Relaxed structures: CdHgSeTe

In CdHgSeTe, every Cd atom was replaced by Mg or Zn. Each began in the structure of CdHgSeTe, and the atoms and the lattice relaxed within its symmetry.

ZnHgSeTe (R3m), relaxed in PBE:
{"group": "R3m", "cell": {"a": 4.374, "c": 21.725}, "sites": [["Hg", "3a", 0, 0, 0.9927], ["Se", "3a", 0, 0, 0.8696], ["Te", "3a", 0, 0, 0.3824], ["Zn", "3a", 0, 0, 0.5053]]}

ZnHgSeTe (R3m), held on the lattice of CdHgSeTe, relaxed in PBE:
{"group": "R3m", "cell": {"a": 4.55, "c": 22.262}, "sites": [["Hg", "3a", 0, 0, 0.9943], ["Se", "3a", 0, 0, 0.8705], ["Te", "3a", 0, 0, 0.381], ["Zn", "3a", 0, 0, 0.5042]]}
